Relaxed structures: La12Zn3Al

In La12Zn3Al, every Zn atom was replaced by Ga or Sn. Each began in the structure of La12Zn3Al, and the atoms and the lattice relaxed within its symmetry.

La12Zn3Al (P4/mmm), relaxed in r2SCAN+SOC:
{"group": "P4/mmm", "cell": {"a": 4.964, "c": 19.794}, "sites": [["Al", "1d", 0.5, 0.5, 0.5], ["La", "1a", 0, 0, 0], ["La", "1b", 0, 0, 0.5], ["La", "2g", 0, 0, 0.25], ["La", "4i", 0, 0.5, 0.1247], ["La", "4i", 0, 0.5, 0.3752], ["Zn", "1c", 0.5, 0.5, 0], ["Zn", "2h", 0.5, 0.5, 0.2476]]}

La12Zn3Al (P4/mmm), relaxed in HSE12+SOC:
{"group": "P4/mmm", "cell": {"a": 5.017, "c": 20.013}, "sites": [["Al", "1d", 0.5, 0.5, 0.5], ["La", "1a", 0, 0, 0], ["La", "1b", 0, 0, 0.5], ["La", "2g", 0, 0, 0.2503], ["La", "4i", 0, 0.5, 0.125], ["La", "4i", 0, 0.5, 0.3762], ["Zn", "1c", 0.5, 0.5, 0], ["Zn", "2h", 0.5, 0.5, 0.2481]]}

La12Ga3Al (P4/mmm), relaxed in PBEsol:
{"group": "P4/mmm", "cell": {"a": 4.841, "c": 19.437}, "sites": [["Al", "1d", 0.5, 0.5, 0.5], ["Ga", "1c", 0.5, 0.5, 0], ["Ga", "2h", 0.5, 0.5, 0.2485], ["La", "1a", 0, 0, 0], ["La", "1b", 0, 0, 0.5], ["La", "2g", 0, 0, 0.249], ["La", "4i", 0, 0.5, 0.1244], ["La", "4i", 0, 0.5, 0.3734]]}

La12Ga3Al (P4/mmm), relaxed in r2SCAN+SOC:
{"group": "P4/mmm", "cell": {"a": 4.94, "c": 19.852}, "sites": [["Al", "1d", 0.5, 0.5, 0.5], ["Ga", "1c", 0.5, 0.5, 0], ["Ga", "2h", 0.5, 0.5, 0.2484], ["La", "1a", 0, 0, 0], ["La", "1b", 0, 0, 0.5], ["La", "2g", 0, 0, 0.2488], ["La", "4i", 0, 0.5, 0.1244], ["La", "4i", 0, 0.5, 0.3736]]}

La12Ga3Al (P4/mmm), relaxed in HSE06:
{"group": "P4/mmm", "cell": {"a": 4.971, "c": 19.954}, "sites": [["Al", "1d", 0.5, 0.5, 0.5], ["Ga", "1c", 0.5, 0.5, 0], ["Ga", "2h", 0.5, 0.5, 0.2486], ["La", "1a", 0, 0, 0], ["La", "1b", 0, 0, 0.5], ["La", "2g", 0, 0, 0.249], ["La", "4i", 0, 0.5, 0.1245], ["La", "4i", 0, 0.5, 0.3738]]}

La12Ga3Al (P4/mmm), relaxed in HSE12+SOC:
{"group": "P4/mmm", "cell": {"a": 4.986, "c": 19.983}, "sites": [["Al", "1d", 0.5, 0.5, 0.5], ["Ga", "1c", 0.5, 0.5, 0], ["Ga", "2h", 0.5, 0.5, 0.2486], ["La", "1a", 0, 0, 0], ["La", "1b", 0, 0, 0.5], ["La", "2g", 0, 0, 0.2491], ["La", "4i", 0, 0.5, 0.1245], ["La", "4i", 0, 0.5, 0.3738]]}

La12Sn3Al (P4/mmm), relaxed in r2SCAN+SOC:
{"group": "P4/mmm", "cell": {"a": 5.03, "c": 20.154}, "sites": [["Al", "1d", 0.5, 0.5, 0.5], ["La", "1a", 0, 0, 0], ["La", "1b", 0, 0, 0.5], ["La", "2g", 0, 0, 0.2515], ["La", "4i", 0, 0.5, 0.1255], ["La", "4i", 0, 0.5, 0.3771], ["Sn", "1c", 0.5, 0.5, 0], ["Sn", "2h", 0.5, 0.5, 0.2511]]}

La12Sn3Al (P4/mmm), relaxed in HSE06:
{"group": "P4/mmm", "cell": {"a": 5.045, "c": 20.178}, "sites": [["Al", "1d", 0.5, 0.5, 0.5], ["La", "1a", 0, 0, 0], ["La", "1b", 0, 0, 0.5], ["La", "2g", 0, 0, 0.2506], ["La", "4i", 0, 0.5, 0.1251], ["La", "4i", 0, 0.5, 0.3762], ["Sn", "1c", 0.5, 0.5, 0], ["Sn", "2h", 0.5, 0.5, 0.2511]]}

La12Sn3Al (P4/mmm), relaxed in HSE12+SOC:
{"group": "P4/mmm", "cell": {"a": 5.052, "c": 20.199}, "sites": [["Al", "1d", 0.5, 0.5, 0.5], ["La", "1a", 0, 0, 0], ["La", "1b", 0, 0, 0.5], ["La", "2g", 0, 0, 0.2506], ["La", "4i", 0, 0.5, 0.1251], ["La", "4i", 0, 0.5, 0.3761], ["Sn", "1c", 0.5, 0.5, 0], ["Sn", "2h", 0.5, 0.5, 0.2509]]}

La12Sn3Al (P4/mmm), held on the lattice of La12Zn3Al, relaxed in r2SCAN:
{"group": "P4/mmm", "cell": {"a": 4.962, "c": 19.788}, "sites": [["Al", "1d", 0.5, 0.5, 0.5], ["La", "1a", 0, 0, 0], ["La", "1b", 0, 0, 0.5], ["La", "2g", 0, 0, 0.2519], ["La", "4i", 0, 0.5, 0.1256], ["La", "4i", 0, 0.5, 0.3773], ["Sn", "1c", 0.5, 0.5, 0], ["Sn", "2h", 0.5, 0.5, 0.2514]]}

La12Sn3Al (P4/mmm), held on the lattice of La12Zn3Al, relaxed in PBEsol:
{"group": "P4/mmm", "cell": {"a": 4.861, "c": 19.386}, "sites": [["Al", "1d", 0.5, 0.5, 0.5], ["La", "1a", 0, 0, 0], ["La", "1b", 0, 0, 0.5], ["La", "2g", 0, 0, 0.2525], ["La", "4i", 0, 0.5, 0.1256], ["La", "4i", 0, 0.5, 0.3773], ["Sn", "1c", 0.5, 0.5, 0], ["Sn", "2h", 0.5, 0.5, 0.2515]]}

La12Sn3Al (P4/mmm), held on the lattice of La12Zn3Al, relaxed in r2SCAN+SOC:
{"group": "P4/mmm", "cell": {"a": 4.964, "c": 19.79}, "sites": [["Al", "1d", 0.5, 0.5, 0.5], ["La", "1a", 0, 0, 0], ["La", "1b", 0, 0, 0.5], ["La", "2g", 0, 0, 0.2519], ["La", "4i", 0, 0.5, 0.1256], ["La", "4i", 0, 0.5, 0.3774], ["Sn", "1c", 0.5, 0.5, 0], ["Sn", "2h", 0.5, 0.5, 0.2514]]}

La12Sn3Al (P4/mmm), held on the lattice of La12Zn3Al, relaxed in HSE06:
{"group": "P4/mmm", "cell": {"a": 5.006, "c": 19.947}, "sites": [["Al", "1d", 0.5, 0.5, 0.5], ["La", "1a", 0, 0, 0], ["La", "1b", 0, 0, 0.5], ["La", "2g", 0, 0, 0.2508], ["La", "4i", 0, 0.5, 0.1252], ["La", "4i", 0, 0.5, 0.3763], ["Sn", "1c", 0.5, 0.5, 0], ["Sn", "2h", 0.5, 0.5, 0.2512]]}

La12Sn3Al (P4/mmm), held on the lattice of La12Zn3Al, relaxed in HSE12+SOC:
{"group": "P4/mmm", "cell": {"a": 5.017, "c": 20.015}, "sites": [["Al", "1d", 0.5, 0.5, 0.5], ["La", "1a", 0, 0, 0], ["La", "1b", 0, 0, 0.5], ["La", "2g", 0, 0, 0.2508], ["La", "4i", 0, 0.5, 0.1252], ["La", "4i", 0, 0.5, 0.3762], ["Sn", "1c", 0.5, 0.5, 0], ["Sn", "2h", 0.5, 0.5, 0.251]]}
